YScPdCu (Amm2)

The starting structure is a calculated one from the Alexandria database (agm005182545).

How was it computed?
Our DFT code relaxed the cell in r2SCAN, with our DFT code's soft PAW datasets, plane waves to 500 eV, Gaussian smearing of 0.1 eV. A copy was also relaxed with PBEsol (our DFT code).

Computing times, on virtual CPUs of a shared AMD EPYC server
Method | k-points | One run
r2SCAN (our DFT code) | 8×11×11 | 84 s on 1 CPU
PBEsol (our DFT code) | 8×11×11 | 43 s on 1 CPU
rMS-RPBEl (VASP) | 8×11×11 | not given
r2SCAN+SOC (our DFT code) | 8×11×11 | 90 s on 2 CPUs
HSE06 (our DFT code) | 7×9×9 | 63 s on 4 CPUs
One run is the wall time to compute the 4-atom cell from scratch, at fixed geometry with those k-points, plus any analysis of its bands, orbitals and charges, which differs between methods.

The plasma energy is the unscreened one, from the bands' slopes on the Fermi surface, which was sampled on a fine grid of its own, and not on the k-mesh. It is not the plasmon's energy, which is shifted by transitions between bands. Among metals that have been measured, Drude fits to optical data mostly come within 10% of such values for simple and noble metals. They are up to about 40% lower for transition metals and their compounds, and lower still for strongly correlated ones. The mean over directions is a root mean square. The resistivity is only the part that phonons cause in a perfect, ordered crystal, by the Boltzmann equation with harmonic phonons and no thermal expansion. In tests, half of 74 compounds measured 1.1 to 2 times r2SCAN's value, or 1.2 to 2.1 times PBEsol's, in part from their defects. A quarter measured more, carbides often several times as much, and a few about a third less than was computed. The mean over directions is the inverse of the mean conductivity, and is near a polycrystal's value.

Where are the atoms?
data_YScPdCu
_symmetry_space_group_name_H-M 'Amm2'
_symmetry_Int_Tables_number 38
_cell_length_a 4.418
_cell_length_b 3.561
_cell_length_c 10.213
_cell_angle_alpha 90
_cell_angle_beta 90
_cell_angle_gamma 90
loop_
_atom_site_label
_atom_site_fract_x
_atom_site_fract_y
_atom_site_fract_z
Sc1 0.5 0 0.2791
Cu1 0.5 0 0.5671
Y1 0 0 0.0001
Pd1 0 0 0.7237

What does the calculation predict?
Formation energy (eV/atom): r2SCAN gives −0.571, PBEsol gives −0.543
Volume per atom (Å³): r2SCAN gives 20.08, PBEsol gives 19.47
Resistivity from phonons at 300 K (mean over directions), in μΩ cm: r2SCAN gives 28.7, PBEsol gives 28.3
Drude plasma energy (mean over directions), in eV: r2SCAN gives 3.79, PBEsol gives 3.65

It has no band gap in r2SCAN. It has none in HSE06 either.

What is known of its stability?
At 0 K, r2SCAN finds no imaginary vibration in a supercell of 192 atoms.